MgCd2Zn5S8 (P3m1)

MgCd2Zn5S8 was built from MgCd2Zn5Se8 (P3m1; itself made from ZnSe by substitution) by replacing Se by S.

Structure relaxed by PBE in the program GPAW. Also run on that structure: MS2 (VASP). Relaxed separately: the machine-learned potential SevenNet-0.

Computing times, on virtual CPUs of a shared server
Method | k-points | One run
PBE (GPAW) | 7×7×1 | 5.7 min on 4 CPUs
MS2 (VASP) | 7×7×1 | not given
SevenNet-0 | n/a | under 1 s on 1 CPU
One run is the wall time to compute the 16-atom cell from scratch, at fixed geometry with those k-points, plus any analysis of its bands, orbitals and charges, which differs between methods.

The formation energy's elemental references include the S8 molecule.

data_MgCd2Zn5S8
_symmetry_space_group_name_H-M 'P3m1'
_symmetry_Int_Tables_number 156
_cell_length_a 3.943
_cell_length_b 3.943
_cell_length_c 26.011
_cell_angle_alpha 90
_cell_angle_beta 90
_cell_angle_gamma 120
loop_
_atom_site_label
_atom_site_fract_x
_atom_site_fract_y
_atom_site_fract_z
Mg1 0.3333 0.6667 0.3792
Zn1 0 0 0.999
Zn2 0.3333 0.6667 0.1182
Zn3 0 0 0.5033
Zn4 0.3333 0.6667 0.6224
Zn5 0.3333 0.6667 0.8796
S1 0 0 0.0898
S2 0.3333 0.6667 0.2087
S3 0 0 0.3463
S4 0.3333 0.6667 0.4742
S5 0 0 0.594
S6 0.3333 0.6667 0.7128
S7 0 0 0.8508
S8 0.3333 0.6667 0.9704
Cd1 0 0 0.2486
Cd2 0 0 0.7528

Band gap (eV): PBE gives 1.60, MS2 gives 1.99
Formation energy (eV/atom): PBE gives −0.835, SevenNet-0 gives −0.821
Volume per atom (Å³): PBE gives 21.89, SevenNet-0 gives 22.01
Bulk modulus (GPa): SevenNet-0 gives 62
Harmonic-mean electron mass (m_e): PBE gives 0.170
Harmonic-mean hole mass (m_e): PBE gives 0.57

In PBE the gap is direct; the valence edge is mainly S p; the conduction edge is mainly S s and Zn s.

At 0 K, SevenNet-0 finds no imaginary vibration in a supercell of 64 atoms.